Hf2MoTi2S5Se5 (Cm)

This crystal was modelled from Hf3Ti2S5Se5 (Cm; itself made from HfS2 by substitution) by replacing 33.3% of the Hf by Mo in an ordered pattern.

Our DFT code relaxed the cell in r2SCAN+rVV10, with our DFT code's soft PAW datasets, plane waves to 500 eV, Gaussian smearing of 0.1 eV. That geometry also served for the hybrid HSE06 (our DFT code).

Computing times, on virtual CPUs of a shared AMD EPYC server
Method | k-points | One run
r2SCAN+rVV10 (our DFT code) | 9×9×2 | 2.4 min on 8 CPUs
r2SCAN+rVV10 (VASP) | 9×9×2 | not given
r2SCAN (our DFT code) | 9×9×2 | 3.2 min on 2 CPUs
HSE06 (our DFT code) | 9×9×2 | 4.3 min on 16 CPUs
PBEsol+DMFT (w2dynamics) | 10×10×2 | not given
One run is the wall time to compute the 15-atom cell from scratch, at fixed geometry with those k-points, plus any analysis of its bands, orbitals and charges, which differs between methods. DMFT's k-points and times are for primitive cells, which can have fewer atoms, and one run covers its bands and all the iterations of its loop.

A machine-learned potential finds that this structure, once disturbed, distorts and gains at least 15 meV per atom. r2SCAN+rVV10 tends to overstate a metal's moments. The formation energy's elemental references include the S8 molecule. HSE06 tends to make a metal's bands too wide and its moments too large, so a GGA is often nearer to measurement. The density of states is a broadened average over interpolated bands, and can be 20% or more from the value at the Fermi level itself. The spins were started parallel, and another order may lie lower.

The crystal is monoclinic (Cm). Its primitive cell in extended XYZ format, in Å:
15
Lattice="0 0 -3.536 0.1997 -6.7962 1.768 -13.6997 -0.1752 0" pbc="T T T"
S -10.521 -3.222 0
S -11.027 -6.481 -1.768
S -7.843 -4.495 -1.768
S -8.347 -1.134 -1.768
S -5.15 -5.824 0
Ti -8.157 -2.819 0
Ti -5.487 -4.198 -1.768
Se -5.653 -2.337 0
Se -2.5 -0.641 0
Se -2.926 -3.615 -1.768
Se -13.419 -2.083 -1.768
Se -0.017 -4.967 0
Mo -13.671 -0.211 0
Hf -10.845 -1.419 -1.768
Hf -2.635 -5.528 0

Property | Method and value
Formation energy (eV/atom) | r2SCAN+rVV10 gives −1.358
Spin moment per atom (μB) | r2SCAN+rVV10 gives 0.12, HSE06 gives 0.13
Volume per atom (Å³) | r2SCAN+rVV10 gives 21.96
Density of states within 0.4 eV of E_F (states/eV per atom) | r2SCAN+rVV10 gives 0.23, HSE06 gives 0.09

It has no band gap in r2SCAN+rVV10, and the states at the Fermi level are mainly Se p and Mo d. It has none in HSE06 either. Local-orbital PBEsol in the program GPAW disagrees on the density of states within 0.4 eV of E_F, giving 0.40 states/eV per atom. rVV10 in our DFT code disagrees on the density of states within 0.4 eV of E_F, giving 0.37 states/eV per atom. Dynamical mean-field theory (PBEsol+DMFT in w2dynamics; U = 3.2 eV and J = 0.53 eV on Mo d; U = 3.7 eV and J = 0.57 eV on Ti d; a static U of 3 eV on S p and 3 eV on Se p) describes the paramagnet at 600 K. Such results depend on U and J, and some true Mott insulators stay metals. The paramagnet is a bad metal, in which d electrons of Mo scatter too strongly to form quasiparticles, so it has no mass enhancement. It has unscreened d moments of up to 1.3 μB.